Relaxed structures: NbWS4

One point defect at a time was put into NbWS4: S vacancy (site 1 of 4); W vacancy; S-on-W antisite. The perfect cell has 24 atoms. Its lattice was held, and the atoms relaxed.

A neutral S vacancy (site 1 of 4) in NbWS4 (R3m), 24-atom cell, relaxed in PBE+D3(BJ) (VASP):
{"group": "R3m", "cell": {"a": 6.456, "c": 35.455}, "sites": [["Nb", "3a", 0, 0, 0], ["Nb", "9b", 0.001, 0.5005, 0.0002], ["S", "3a", 0, 0, 0.1238], ["S", "3a", 0, 0, 0.6223], ["S", "3a", 0, 0, 0.7116], ["S", "9b", 0.001, 0.5005, 0.7117], ["S", "9b", 0.0023, 0.5012, 0.2105], ["S", "9b", 0.1673, 0.3346, 0.9552], ["S", "9b", 0.1698, 0.3396, 0.4571], ["W", "3a", 0, 0, 0.5003], ["W", "9b", 0.1699, 0.3398, 0.8339]]}

A neutral W vacancy in NbWS4 (R3m), 24-atom cell, relaxed in PBE+D3(BJ) (VASP):
{"group": "R3m", "cell": {"a": 6.456, "c": 35.455}, "sites": [["Nb", "3a", 0, 0, 0.5], ["Nb", "9b", 0.1679, 0.3357, 0.8335], ["S", "3a", 0, 0, 0.1217], ["S", "3a", 0, 0, 0.2123], ["S", "3a", 0, 0, 0.6244], ["S", "3a", 0, 0, 0.709], ["S", "9b", 0, 0.5, 0.2116], ["S", "9b", 0.0003, 0.5002, 0.1221], ["S", "9b", 0.1687, 0.3374, 0.9572], ["S", "9b", 0.1726, 0.3452, 0.0446], ["W", "9b", 0.0155, 0.5077, 0]]}

A neutral S-on-W antisite in NbWS4 (R3m), 24-atom cell, relaxed in PBE+D3(BJ) (VASP):
{"group": "R3m", "cell": {"a": 6.456, "c": 35.455}, "sites": [["Nb", "3a", 0, 0, 0.4998], ["Nb", "9b", 0.1674, 0.3349, 0.8339], ["S", "3a", 0, 0, 0.0204], ["S", "3a", 0, 0, 0.1222], ["S", "3a", 0, 0, 0.2128], ["S", "3a", 0, 0, 0.6208], ["S", "3a", 0, 0, 0.7061], ["S", "9b", 0.0007, 0.5003, 0.2116], ["S", "9b", 0.0013, 0.5007, 0.6221], ["S", "9b", 0.1676, 0.3351, 0.4557], ["S", "9b", 0.1754, 0.3508, 0.0445], ["W", "9b", 0.0075, 0.5037, 0.9965]]}
